Crystal record: Pd5Cu4 (I4/mmm)

The starting structure is a calculated one from the Alexandria database (agm003292054).

The geometry is from r2SCAN (our DFT code, 500 eV cutoff) under symmetry constraints. Single-point runs followed with the hybrid HSE06 (our DFT code). Values from PBEsol (our DFT code) and the machine-learned potential PET-OMat-S follow a separate relaxation.

Computing times, on virtual CPUs of a shared AMD EPYC server
Method | k-points | One run
r2SCAN (our DFT code) | 10×10×10 | 1.9 min on 1 CPU
r2SCAN (VASP) | 10×10×10 | not given
PBEsol (our DFT code) | 10×10×10 | 71 s on 1 CPU
r2SCAN (our DFT code, second run) | 10×10×10 | 59 s on 1 CPU
HSE06 (our DFT code) | 10×10×10 | 2.7 min on 16 CPUs
PET-OMat-S | n/a | under 1 s on 1 CPU
PBEsol+DMFT (w2dynamics) | 10×10×10 | not given
One run is the wall time to compute the 9-atom cell from scratch, at fixed geometry with those k-points, plus any analysis of its bands, orbitals and charges, which differs between methods. DMFT's k-points and times are for primitive cells, which can have fewer atoms, and one run covers its bands and all the iterations of its loop.

HSE06 tends to make a metal's bands too wide and its moments too large, so a GGA is often nearer to measurement. The density of states is a broadened average over interpolated bands, and can be 20% or more from the value at the Fermi level itself.

data_Pd5Cu4
_symmetry_space_group_name_H-M 'I4/mmm'
_symmetry_Int_Tables_number 139
_cell_length_a 8.116
_cell_length_b 8.116
_cell_length_c 3.692
_cell_angle_alpha 90
_cell_angle_beta 90
_cell_angle_gamma 90
loop_
_atom_site_label
_atom_site_fract_x
_atom_site_fract_y
_atom_site_fract_z
Cu1 0.332 0.332 0
Pd1 0 0 0
Pd2 0 0.3271 0

Property | r2SCAN | HSE06 | PBEsol | PET-OMat-S
Formation energy (eV/atom) | −0.088 | n/a | −0.073 | −0.094
Volume per atom (Å³) | 13.51 | n/a | 13.24 | 13.87
Bulk modulus (GPa) | n/a | n/a | 187 | 156
Density of states at E_F (states/eV per atom) | 0.69 | 0.34 | 0.79 | n/a
Shear modulus (GPa) | n/a | n/a | 56 | 49
Debye temperature from elasticity (K) | n/a | n/a | 320 | 301
Highest phonon at Γ (cm⁻¹) | n/a | n/a | 226 | 210

It has no band gap in r2SCAN, and the states at the Fermi level are mainly Pd d. It has none in HSE06 either. Dynamical mean-field theory (PBEsol+DMFT in w2dynamics; U = 5.1 eV and J = 0.7 eV on Pd d) describes the paramagnet at 600 K. Such results depend on U and J. The paramagnet is a Fermi liquid. It has a mass enhancement of 1.0 and no large unscreened d moment.

At 0 K, PBEsol finds no imaginary vibration at the zone centre.